Relaxed structures: BiInO3

Biaxial strain was applied to BiInO3 in the (100) plane. Positive strain is tensile. The atoms and the rest of the lattice relaxed, so that the only stress is the imposed one.

BiInO3 (Pna21), +0.75% biaxial strain in the (100) plane, relaxed in r2SCAN (VASP):
{"group": "Pna2_1", "cell": {"a": 5.936, "b": 5.68, "c": 8.479}, "sites": [["Bi", "4a", 0.0607, 0.0054, 0.5034], ["In", "4a", 0.0016, 0.5025, 0.7239], ["O", "4a", 0.0471, 0.6096, 0.9645], ["O", "4a", 0.165, 0.1639, 0.7283], ["O", "4a", 0.2082, 0.2008, 0.1445]]}

BiInO3 (Pna21), +0.75% biaxial strain in the (100) plane, relaxed in PBEsol (VASP):
{"group": "Pna2_1", "cell": {"a": 5.927, "b": 5.679, "c": 8.373}, "sites": [["Bi", "4a", 0.0579, 0.0018, 0.4998], ["In", "4a", 0.0013, 0.4995, 0.2235], ["O", "4a", 0.0504, 0.6127, 0.9651], ["O", "4a", 0.1596, 0.1601, 0.7341], ["O", "4a", 0.2119, 0.2015, 0.142]]}

BiInO3 (Pna21), +1.5% biaxial strain in the (100) plane, relaxed in r2SCAN (VASP):
{"group": "Pna2_1", "cell": {"a": 5.894, "b": 5.722, "c": 8.542}, "sites": [["Bi", "4a", 0.06, 0.0068, 0.5051], ["In", "4a", 0.0016, 0.5032, 0.7246], ["O", "4a", 0.0479, 0.6072, 0.9641], ["O", "4a", 0.1642, 0.1657, 0.7267], ["O", "4a", 0.2111, 0.2046, 0.1441]]}

BiInO3 (Pna21), +1.5% biaxial strain in the (100) plane, relaxed in PBEsol (VASP):
{"group": "Pna2_1", "cell": {"a": 5.884, "b": 5.721, "c": 8.435}, "sites": [["Bi", "4a", 0.0568, 0.0035, 0.5017], ["In", "4a", 0.0013, 0.4988, 0.2241], ["O", "4a", 0.051, 0.6102, 0.9648], ["O", "4a", 0.1583, 0.1617, 0.7324], ["O", "4a", 0.2149, 0.2053, 0.1416]]}

BiInO3 (Pna21), +2.25% biaxial strain in the (100) plane, relaxed in r2SCAN (VASP):
{"group": "Pna2_1", "cell": {"a": 5.853, "b": 5.764, "c": 8.605}, "sites": [["Bi", "4a", 0.0596, 0.008, 0.5068], ["In", "4a", 0.0016, 0.5039, 0.7253], ["O", "4a", 0.049, 0.6048, 0.9636], ["O", "4a", 0.1634, 0.1676, 0.7252], ["O", "4a", 0.2141, 0.2086, 0.1438]]}

BiInO3 (Pna21), +2.25% biaxial strain in the (100) plane, relaxed in PBEsol (VASP):
{"group": "Pna2_1", "cell": {"a": 5.842, "b": 5.763, "c": 8.497}, "sites": [["Bi", "4a", 0.0557, 0.005, 0.5035], ["In", "4a", 0.0014, 0.4981, 0.2247], ["O", "4a", 0.0519, 0.6077, 0.9644], ["O", "4a", 0.1569, 0.1632, 0.7307], ["O", "4a", 0.218, 0.209, 0.1412]]}

BiInO3 (Pna21), +2.25% biaxial strain in the (100) plane, other dimensions held, relaxed in r2SCAN (VASP):
{"group": "Pna2_1", "cell": {"a": 5.978, "b": 5.764, "c": 8.605}, "sites": [["Bi", "4a", 0.0649, 0.009, 0.5084], ["In", "4a", 0.0038, 0.5049, 0.724], ["O", "4a", 0.0503, 0.6064, 0.9633], ["O", "4a", 0.1681, 0.1697, 0.7246], ["O", "4a", 0.2106, 0.2073, 0.1443]]}

BiInO3 (Pna21), +2.25% biaxial strain in the (100) plane, other dimensions held, relaxed in PBEsol (VASP):
{"group": "Pna2_1", "cell": {"a": 5.97, "b": 5.763, "c": 8.497}, "sites": [["Bi", "4a", 0.0608, 0.006, 0.5055], ["In", "4a", 0.0006, 0.5028, 0.7236], ["O", "4a", 0.0532, 0.6093, 0.9641], ["O", "4a", 0.1618, 0.1653, 0.7298], ["O", "4a", 0.2142, 0.2074, 0.1417]]}
